Relaxed structures: Th2NAsO

In Th2NAsO, every As atom was replaced by P, Sb or Bi. Each began in the structure of Th2NAsO, and the atoms and the lattice relaxed within its symmetry.

Th2NAsO (P3m1), relaxed in LDA (VASP):
{"group": "P3m1", "cell": {"a": 3.998, "c": 6.913}, "sites": [["As", "1c", "2/3", "1/3", 0.7109], ["N", "1b", "1/3", "2/3", 0.0993], ["O", "1a", 0, 0, 0.3462], ["Th", "1a", 0, 0, 0.9997], ["Th", "1b", "1/3", "2/3", 0.4358]]}

Th2NPO (P3m1), relaxed in r2SCAN (our DFT code):
{"group": "P3m1", "cell": {"a": 4.034, "c": 6.865}, "sites": [["N", "1b", "1/3", "2/3", 0.0981], ["O", "1a", 0, 0, 0.3486], ["P", "1c", "2/3", "1/3", 0.7093], ["Th", "1a", 0, 0, 0.9953], ["Th", "1b", "1/3", "2/3", 0.4406]]}

Th2NPO (P3m1), relaxed in PBEsol (our DFT code):
{"group": "P3m1", "cell": {"a": 3.993, "c": 6.799}, "sites": [["N", "1b", "1/3", "2/3", 0.0969], ["O", "1a", 0, 0, 0.3491], ["P", "1c", "2/3", "1/3", 0.7099], ["Th", "1a", 0, 0, 0.9948], ["Th", "1b", "1/3", "2/3", 0.4414]]}

Th2NPO (P3m1), relaxed in LDA (VASP):
{"group": "P3m1", "cell": {"a": 3.978, "c": 6.776}, "sites": [["N", "1b", "1/3", "2/3", 0.0968], ["O", "1a", 0, 0, 0.349], ["P", "1c", "2/3", "1/3", 0.7099], ["Th", "1a", 0, 0, 0.9948], ["Th", "1b", "1/3", "2/3", 0.4416]]}

Th2NSbO (P3m1), relaxed in PBEsol (our DFT code):
{"group": "P3m1", "cell": {"a": 4.054, "c": 7.362}, "sites": [["N", "1b", "1/3", "2/3", 0.1062], ["O", "1a", 0, 0, 0.3388], ["Sb", "1c", "2/3", "1/3", 0.7132], ["Th", "1a", 0, 0, 0.014], ["Th", "1b", "1/3", "2/3", 0.4197]]}

Th2NSbO (P3m1), relaxed in LDA (VASP):
{"group": "P3m1", "cell": {"a": 4.036, "c": 7.335}, "sites": [["N", "1b", "1/3", "2/3", 0.1058], ["O", "1a", 0, 0, 0.339], ["Sb", "1c", "2/3", "1/3", 0.7132], ["Th", "1a", 0, 0, 0.0138], ["Th", "1b", "1/3", "2/3", 0.4201]]}

Th2NBiO (P3m1), relaxed in PBEsol (our DFT code):
{"group": "P3m1", "cell": {"a": 4.057, "c": 7.535}, "sites": [["Bi", "1c", "2/3", "1/3", 0.714], ["N", "1b", "1/3", "2/3", 0.108], ["O", "1a", 0, 0, 0.3367], ["Th", "1a", 0, 0, 0.0198], ["Th", "1b", "1/3", "2/3", 0.4134]]}

Th2NBiO (P3m1), relaxed in LDA (VASP):
{"group": "P3m1", "cell": {"a": 4.039, "c": 7.49}, "sites": [["Bi", "1c", "2/3", "1/3", 0.714], ["N", "1b", "1/3", "2/3", 0.1075], ["O", "1a", 0, 0, 0.3371], ["Th", "1a", 0, 0, 0.019], ["Th", "1b", "1/3", "2/3", 0.4144]]}

Th2NSbO (P3m1), held on the lattice of Th2NAsO, relaxed in r2SCAN (our DFT code):
{"group": "P3m1", "cell": {"a": 4.058, "c": 6.992}, "sites": [["N", "1b", "1/3", "2/3", 0.1011], ["O", "1a", 0, 0, 0.3431], ["Sb", "1c", "2/3", "1/3", 0.7135], ["Th", "1a", 0, 0, 0.0094], ["Th", "1b", "1/3", "2/3", 0.4249]]}

Th2NSbO (P3m1), held on the lattice of Th2NAsO, relaxed in PBEsol (our DFT code):
{"group": "P3m1", "cell": {"a": 4.015, "c": 6.937}, "sites": [["N", "1b", "1/3", "2/3", 0.0997], ["O", "1a", 0, 0, 0.3439], ["Sb", "1c", "2/3", "1/3", 0.7139], ["Th", "1a", 0, 0, 0.0092], ["Th", "1b", "1/3", "2/3", 0.4253]]}

Th2NSbO (P3m1), held on the lattice of Th2NAsO, relaxed in LDA (VASP):
{"group": "P3m1", "cell": {"a": 3.997, "c": 6.913}, "sites": [["N", "1b", "1/3", "2/3", 0.0992], ["O", "1a", 0, 0, 0.3442], ["Sb", "1c", "2/3", "1/3", 0.7139], ["Th", "1a", 0, 0, 0.009], ["Th", "1b", "1/3", "2/3", 0.4257]]}
